Computed properties of V3Pb (P63/mmc)

V3Pb was built from V3Sn (P63/mmc) by replacing Sn by Pb.

How was it computed?
We optimised the atoms and lattice with plane-wave r2SCAN in VASP, keeping the symmetry. For comparison we relaxed it with PBEsol (VASP) and the machine-learned potential PET-OMat-S.

Computing times, on virtual CPUs of a shared Intel Xeon server
Method | k-points | One run
r2SCAN (VASP) | 7×7×8 | not given
r2SCAN (GPAW) | 7×7×8 | 2.3 min on 8 CPUs
PBEsol (VASP) | 7×7×8 | not given
rSCAN (VASP) | 7×7×8 | not given
PET-OMat-S | n/a | under 1 s on 1 CPU
One run is the wall time to compute the 8-atom cell from scratch, at fixed geometry with those k-points, plus any analysis of its bands, orbitals and charges, which differs between methods.

A machine-learned potential finds that this structure, once disturbed, distorts and gains at least 18 meV per atom. The density of states is a broadened average over interpolated bands, and can be 20% or more from the value at the Fermi level itself.

Where are the atoms?
The crystal is hexagonal (P63/mmc). Its primitive cell in JSON:
{"lattice_angstrom": [[5.7301, 0.0, 0.0], [-2.865, 4.9624, 0.0], [0.0, 0.0, 4.5267]], "species": ["V", "V", "V", "V", "V", "V", "Pb", "Pb"], "fractional": [[0.1455, 0.291, 0.75], [0.8545, 0.1455, 0.25], [0.8545, 0.709, 0.25], [0.1455, 0.8545, 0.75], [0.709, 0.8545, 0.75], [0.291, 0.1455, 0.25], [0.6667, 0.3333, 0.75], [0.3333, 0.6667, 0.25]]}

What does the calculation predict?
Property | r2SCAN | PBEsol | PET-OMat-S
Formation energy (eV/atom) | 0.159 | 0.195 | 0.209
Volume per atom (Å³) | 16.09 | 15.69 | 16.46
Density of states at E_F (states/eV per atom) | 1.16 | 1.34 | n/a
Highest phonon at Γ (cm⁻¹) | n/a | 277 | 264

It has no band gap in r2SCAN, and the states at the Fermi level are mainly V d.

What is known of its stability?
At 0 K, PBEsol finds it unstable, with imaginary vibration at the zone centre (down to 184i cm⁻¹). In r2SCAN it is unstable against its elements.